Crystal record: Ti2Fe3Ru (R-3m)

Ti2Fe3Ru was derived from Ti2Fe3Co (R-3m) by replacing Co by Ru.

Structure relaxed by PBEsol in the program VASP. Relaxed separately: the machine-learned potential PET-OMat-S.

Computing times, on virtual CPUs of a shared Intel Xeon server
Method | k-points | One run
PBEsol (VASP) | 10×10×10 | not given
r2SCAN (GPAW) | 10×10×10 | 6.5 min on 8 CPUs
PET-OMat-S | n/a | under 1 s on 1 CPU
PBEsol+DMFT (w2dynamics) | 12×12×12 | not given
One run is the wall time to compute the 6-atom cell from scratch, at fixed geometry with those k-points, plus any analysis of its bands, orbitals and charges, which differs between methods. DMFT's k-points and times are for primitive cells, which can have fewer atoms, and one run covers its bands and all the iterations of its loop.

The density of states is a broadened average over interpolated bands, and can be 20% or more from the value at the Fermi level itself. Bulk Ti2Fe3Ru was computed with parallel spins. At its relaxed geometry under PBEsol, one antiparallel start ends about 40 meV per magnetic atom higher, and no other order was tried.

The crystal is trigonal (R-3m). Its primitive cell in JSON:
{"lattice_angstrom": [[0.0, 2.7091, 4.0277], [-2.3462, -1.3546, 4.0277], [2.3462, -1.3546, 4.0277]], "species": ["Ti", "Ti", "Fe", "Fe", "Fe", "Ru"], "fractional": [[0.3771, 0.3771, 0.3771], [0.6229, 0.6229, 0.6229], [0.0, 0.0, 0.5], [0.5, 0.0, 0.0], [0.0, 0.5, 0.0], [0.0, 0.0, 0.0]]}

Formation energy (eV/atom): PBEsol gives −0.292, PET-OMat-S gives −0.266
Spin moment per atom (μB): PBEsol gives 0.55
Volume per atom (Å³): PBEsol gives 12.80, PET-OMat-S gives 13.48
Bulk modulus (GPa): PET-OMat-S gives 117
Density of states at E_F (states/eV per atom): PBEsol gives 1.27

It has no band gap in PBEsol, and the states at the Fermi level are mainly Fe d and Ti d. Dynamical mean-field theory (PBEsol+DMFT in w2dynamics; U = 6.6 eV and J = 0.82 eV on Fe d; U = 4.7 eV and J = 0.62 eV on Ru d; U = 3.7 eV and J = 0.57 eV on Ti d) describes the paramagnet at 600 K. Such results depend on U and J. The paramagnet is a Fermi liquid. It has a mass enhancement of 1.7 and unscreened d moments of up to 0.7 μB.

At 0 K, PET-OMat-S finds no imaginary vibration in a supercell of 48 atoms.